Trigonal Zn5HgSe5Te from first principles

This crystal was built from Cd5HgSe5Te (P3m1; itself made from CdSe by substitution) by replacing Cd by Zn.

How was it computed?
The geometry is from PBEsol (VASP, 450 eV cutoff) under symmetry constraints. Values from the machine-learned potential PET-OMat-S follow a separate relaxation.

Computing times, on virtual CPUs of a shared server
Method | k-points | One run
PBEsol (VASP) | 7×7×1 | 2.6 min on 1 CPU
PET-OMat-S | n/a | under 1 s on 1 CPU
One run is the wall time to compute the 12-atom cell from scratch, at fixed geometry with those k-points, plus any analysis of its bands, orbitals and charges, which differs between methods.

Spin-orbit coupling is left out of the properties listed below, though the crystal holds Hg and Te.

Where are the atoms?
The crystal is trigonal (P3m1). Its primitive cell in POSCAR format:
Zn5HgSe5Te
1.0
4.0841 0 0
-2.0421 3.537 0
0 0 20.2519
Se Zn Te Hg
5 5 1 1
Direct
0.6667 0.3333 0.2868
0.6667 0.3333 0.6311
0.3333 0.6667 0.4723
0.6667 0.3333 0.9493
0.3333 0.6667 0.7903
0.6667 0.3333 0.1672
0.6667 0.3333 0.51
0.3333 0.6667 0.6693
0.6667 0.3333 0.8283
0.3333 0.6667 0.9872
0.3333 0.6667 0.117
0.3333 0.6667 0.3428

Hg has 4 Se at 2.62 Å.

What is known of its stability?
At 0 K, PET-OMat-S finds no imaginary vibration in a supercell of 48 atoms.

What does the calculation predict?
Band gap (eV): PBEsol gives 0.05
Formation energy (eV/atom): PBEsol gives −0.511, PET-OMat-S gives −0.559
Volume per atom (Å³): PBEsol gives 24.38, PET-OMat-S gives 25.75
Bulk modulus (GPa): PET-OMat-S gives 49

The PBEsol gap is so narrow that the bands may be crossed or inverted. The force field Stillinger-Weber disagrees on the bulk modulus, giving 70 GPa.